Relaxed structures: Co2Ni3Si10

The amount of Sb in Co2Ni3Si10 was varied, by putting it in place of one Si atom (site 3 of 3) in cells of 30 and 15 atoms. In each cell the atoms and the lattice relaxed.

Co2Ni3Si10 (I4/mmm), relaxed in vdW-DF2 (VASP):
{"group": "I4/mmm", "cell": {"a": 3.908, "c": 27.57}, "sites": [["Co", "4e", 0, 0, 0.4], ["Ni", "2a", 0, 0, 0], ["Ni", "4e", 0, 0, 0.2004], ["Si", "4d", 0, 0.5, 0.25], ["Si", "8g", 0, 0.5, 0.0507], ["Si", "8g", 0, 0.5, 0.1485]]}

Co2Ni3Si10 (I4/mmm), relaxed in r2SCAN+rVV10+SOC (our DFT code):
{"group": "I4/mmm", "cell": {"a": 3.765, "c": 26.714}, "sites": [["Co", "4e", 0, 0, 0.3999], ["Ni", "2a", 0, 0, 0], ["Ni", "4e", 0, 0, 0.2006], ["Si", "4d", 0, 0.5, 0.25], ["Si", "8g", 0, 0.5, 0.0507], ["Si", "8g", 0, 0.5, 0.1487]]}

Sb substituting for Si (site 3 of 3) in Co2Ni3Si10 (I4/mmm), 5% Sb, relaxed in r2SCAN (our DFT code):
{"group": "C222", "cell": {"a": 5.395, "b": 27.008, "c": 5.395}, "sites": [["Co", "8l", 0.25, 0.1516, 0.2501], ["Ni", "4k", 0.25, 0.25, 0.7505], ["Ni", "8l", 0.2396, 0.0531, 0.7604], ["Sb", "2c", 0, 0.5, 0.5], ["Si", "2a", 0, 0, 0], ["Si", "2b", 0, 0.5, 0], ["Si", "2d", 0, 0, 0.5], ["Si", "4g", 0, 0.1045, 0], ["Si", "4g", 0, 0.2003, 0], ["Si", "4g", 0, 0.2997, 0], ["Si", "4g", 0, 0.3963, 0], ["Si", "4h", 0, 0.1037, 0.5], ["Si", "4h", 0, 0.2002, 0.5], ["Si", "4h", 0, 0.2992, 0.5], ["Si", "4h", 0, 0.3939, 0.5]]}

Sb substituting for Si (site 3 of 3) in Co2Ni3Si10 (I4/mmm), 5% Sb, relaxed in PBEsol (our DFT code):
{"group": "C222", "cell": {"a": 5.399, "b": 26.981, "c": 5.4}, "sites": [["Co", "8l", 0.2499, 0.1516, 0.2499], ["Ni", "4k", 0.25, 0.25, 0.7505], ["Ni", "8l", 0.2393, 0.0531, 0.7608], ["Sb", "2c", 0, 0.5, 0.5], ["Si", "2a", 0, 0, 0], ["Si", "2b", 0, 0.5, 0], ["Si", "2d", 0, 0, 0.5], ["Si", "4g", 0, 0.1045, 0], ["Si", "4g", 0, 0.2004, 0], ["Si", "4g", 0, 0.2998, 0], ["Si", "4g", 0, 0.3964, 0], ["Si", "4h", 0, 0.1036, 0.5], ["Si", "4h", 0, 0.2002, 0.5], ["Si", "4h", 0, 0.2991, 0.5], ["Si", "4h", 0, 0.394, 0.5]]}

Sb substituting for Si (site 3 of 3) in Co2Ni3Si10 (I4/mmm), 5% Sb, relaxed in vdW-DF2 (VASP):
{"group": "C222", "cell": {"a": 5.603, "b": 27.939, "c": 5.603}, "sites": [["Co", "8l", 0.2499, 0.1527, 0.2502], ["Ni", "4k", 0.25, 0.25, 0.7506], ["Ni", "8l", 0.2362, 0.0544, 0.7637], ["Sb", "2c", 0, 0.5, 0.5], ["Si", "2a", 0, 0, 0], ["Si", "2b", 0, 0.5, 0], ["Si", "2d", 0, 0, 0.5], ["Si", "4g", 0, 0.1058, 0], ["Si", "4g", 0, 0.2007, 0], ["Si", "4g", 0, 0.2995, 0], ["Si", "4g", 0, 0.3953, 0], ["Si", "4h", 0, 0.1046, 0.5], ["Si", "4h", 0, 0.2005, 0.5], ["Si", "4h", 0, 0.2987, 0.5], ["Si", "4h", 0, 0.3927, 0.5]]}

Sb substituting for Si (site 3 of 3) in Co2Ni3Si10 (I4/mmm), 5% Sb, relaxed in r2SCAN+rVV10+SOC (our DFT code):
{"group": "C222", "cell": {"a": 5.386, "b": 26.957, "c": 5.386}, "sites": [["Co", "8l", 0.25, 0.1516, 0.2501], ["Ni", "4k", 0.25, 0.25, 0.7505], ["Ni", "8l", 0.2398, 0.053, 0.7603], ["Sb", "2c", 0, 0.5, 0.5], ["Si", "2a", 0, 0, 0], ["Si", "2b", 0, 0.5, 0], ["Si", "2d", 0, 0, 0.5], ["Si", "4g", 0, 0.1044, 0], ["Si", "4g", 0, 0.2003, 0], ["Si", "4g", 0, 0.2998, 0], ["Si", "4g", 0, 0.3964, 0], ["Si", "4h", 0, 0.1036, 0.5], ["Si", "4h", 0, 0.2002, 0.5], ["Si", "4h", 0, 0.2992, 0.5], ["Si", "4h", 0, 0.3939, 0.5]]}

Sb substituting for Si (site 3 of 3) in Co2Ni3Si10 (I4/mmm), 5% Sb, relaxed in HSE06 (our DFT code):
{"group": "C222", "cell": {"a": 5.38, "b": 26.954, "c": 5.38}, "sites": [["Co", "8l", 0.2499, 0.3484, 0.2502], ["Ni", "4k", 0.25, 0.25, 0.7505], ["Ni", "8l", 0.2399, 0.0531, 0.7601], ["Sb", "2c", 0, 0.5, 0.5], ["Si", "2a", 0, 0, 0], ["Si", "2b", 0, 0.5, 0], ["Si", "2d", 0, 0, 0.5], ["Si", "4g", 0, 0.1046, 0], ["Si", "4g", 0, 0.2003, 0], ["Si", "4g", 0, 0.2998, 0], ["Si", "4g", 0, 0.3962, 0], ["Si", "4h", 0, 0.1038, 0.5], ["Si", "4h", 0, 0.2001, 0.5], ["Si", "4h", 0, 0.2992, 0.5], ["Si", "4h", 0, 0.3938, 0.5]]}

Sb substituting for Si (site 3 of 3) in Co2Ni3Si10 (I4/mmm), 10% Sb, relaxed in r2SCAN (our DFT code):
15
Lattice="0 -3.8383 0 -3.8383 0 0 1.9191 -1.9191 -13.8394" pbc="T T T"
Si -1.919 -3.838 -12.501
Si 0 -1.919 -12.513
Co 0 -3.838 -11.209
Si 0 -1.919 -9.956
Si -1.919 -3.838 -9.906
Ni -1.919 -1.919 -8.567
Si -1.919 -3.838 -6.92
Sb 0 -1.919 -6.92
Ni 0 -3.838 -5.272
Si -1.919 -3.838 -3.933
Si 0 -1.919 -3.884
Co -1.919 -1.919 -2.63
Si -1.919 -3.838 -1.338
Si 0 -1.919 -1.327
Ni 0 0 0

Sb substituting for Si (site 3 of 3) in Co2Ni3Si10 (I4/mmm), 10% Sb, relaxed in PBEsol (our DFT code):
15
Lattice="0 -3.8409 0 -3.8409 0 0 1.9205 -1.9205 -13.8046" pbc="T T T"
Si -1.92 -3.841 -12.466
Si 0 -1.92 -12.48
Co 0 -3.841 -11.178
Si -1.92 -3.841 -9.871
Si 0 -1.92 -9.923
Ni -1.92 -1.92 -8.543
Si -1.92 -3.841 -6.902
Sb 0 -1.92 -6.902
Ni 0 -3.841 -5.261
Si -1.92 -3.841 -3.934
Si 0 -1.92 -3.882
Co -1.92 -1.92 -2.627
Si -1.92 -3.841 -1.338
Si 0 -1.92 -1.325
Ni 0 0 0

Sb substituting for Si (site 3 of 3) in Co2Ni3Si10 (I4/mmm), 10% Sb, relaxed in vdW-DF2 (VASP):
15
Lattice="0 -3.9872 0 -3.9872 0 0 1.9936 -1.9936 -14.4506" pbc="T T T"
Si -1.994 -3.987 -13.07
Si 0 -1.994 -13.083
Co 0 -3.987 -11.77
Si 0 -1.994 -10.467
Si -1.994 -3.987 -10.423
Ni -1.994 -1.994 -9.099
Si -1.994 -3.987 -7.225
Sb 0 -1.994 -7.225
Ni 0 -3.987 -5.351
Si -1.994 -3.987 -4.028
Si 0 -1.994 -3.983
Co -1.994 -1.994 -2.68
Si -1.994 -3.987 -1.38
Si 0 -1.994 -1.368
Ni 0 0 0

Sb substituting for Si (site 3 of 3) in Co2Ni3Si10 (I4/mmm), 10% Sb, relaxed in r2SCAN+rVV10+SOC (our DFT code):
15
Lattice="0 -3.8323 0 -3.8323 0 0 1.9162 -1.9162 -13.7982" pbc="T T T"
Si -1.916 -3.832 -12.462
Si 0 -1.916 -12.474
Co 0 -3.832 -11.171
Si -1.916 -3.832 -9.87
Si 0 -1.916 -9.921
Ni -1.916 -1.916 -8.534
Si -1.916 -3.832 -6.899
Sb 0 -1.916 -6.899
Ni 0 -3.832 -5.265
Si -1.916 -3.832 -3.929
Si 0 -1.916 -3.878
Co -1.916 -1.916 -2.627
Si -1.916 -3.832 -1.336
Si 0 -1.916 -1.324
Ni 0 0 0

Sb substituting for Si (site 3 of 3) in Co2Ni3Si10 (I4/mmm), 10% Sb, relaxed in HSE06 (our DFT code):
15
Lattice="0 -3.8305 0 -3.8305 0 0 1.9153 -1.9153 -13.7909" pbc="T T T"
Si -1.915 -3.831 -12.455
Si 0 -1.915 -12.469
Co 0 -3.831 -11.17
Si -1.915 -3.831 -9.874
Si 0 -1.915 -9.925
Ni -1.915 -1.915 -8.538
Si -1.915 -3.831 -6.895
Sb 0 -1.915 -6.895
Ni 0 -3.831 -5.253
Si -1.915 -3.831 -3.917
Si 0 -1.915 -3.866
Co -1.915 -1.915 -2.621
Si -1.915 -3.831 -1.336
Si 0 -1.915 -1.322
Ni 0 0 0
